Crystal record: LaAlCN2O2 (P3m1)

This crystal was modelled from LaYCN2O2 (P3m1) by replacing Y by Al.

Method
r2SCAN: meta-GGA DFT (our DFT code), gave the structure
HSE06: hybrid DFT (VASP), at the r2SCAN geometry
PBEsol: plane-wave DFT (our DFT code), relaxed for itself

Computing times, on virtual CPUs of a shared AMD EPYC server
Method | k-points | One run
r2SCAN (our DFT code) | 7×7×3 | 17 s on 1 CPU
PBEsol (our DFT code) | 7×7×3 | 11 s on 1 CPU
r2SCAN+rVV10 (our DFT code) | 7×7×3 | 8.5 s on 1 CPU
PBE0 (VASP) | 4×4×2 | not given
HSE06 (VASP) | 4×4×2 | not given
RPA@r2SCAN (VASP) | n/a | not given
One run is the wall time to compute the 7-atom cell from scratch, at fixed geometry with those k-points, plus any analysis of its bands, orbitals and charges, which differs between methods. The RPA's time for a cell covers about twenty starts of its program, on the primitive cell and several k-meshes, which count as one run.

A machine-learned potential finds that this structure, once disturbed, distorts and gains at least 269 meV per atom. The formation energy's elemental references include diamond-cubic C.

Structure
The crystal is trigonal (P3m1). Its primitive cell in JSON:
{"lattice_angstrom": [[3.6162, 0.0, 0.0], [-1.8081, 3.1318, 0.0], [0.0, 0.0, 8.1427]], "species": ["C", "N", "N", "O", "O", "Al", "La"], "fractional": [[0.6667, 0.3333, 0.662], [0.6667, 0.3333, 0.513], [0.6667, 0.3333, 0.8147], [0.0, 0.0, 0.3127], [0.3333, 0.6667, 0.1186], [0.3333, 0.6667, 0.3463], [0.0, 0.0, 0.0008]]}

Stability
At 0 K, r2SCAN finds it unstable, with imaginary vibration at the zone centre (down to 200i cm⁻¹). The RPA's numerical error is about 5 meV per atom in a crystal with a clear gap and 15 in one without, or at times three times that, so it doesn't resolve smaller differences. In RPA@r2SCAN (VASP), at the r2SCAN geometry, this crystal's formation energy from the elements is −1.590 eV/atom.

Properties
Property | r2SCAN | HSE06 | PBEsol
Band gap (eV) | 3.11 | 4.01 | 2.70
Formation energy (eV/atom) | −1.661 | n/a | −1.545
Volume per atom (Å³) | 13.17 | n/a | 13.02
Harmonic-mean electron mass (m_e) | 1.321 | n/a | 1.186
Mean electronic permittivity | 4.25 | n/a | 4.67
Highest TO phonon at Γ (cm⁻¹) | 2127 | n/a | 2096

In r2SCAN the gap is indirect; the valence edge is mainly N p and O p.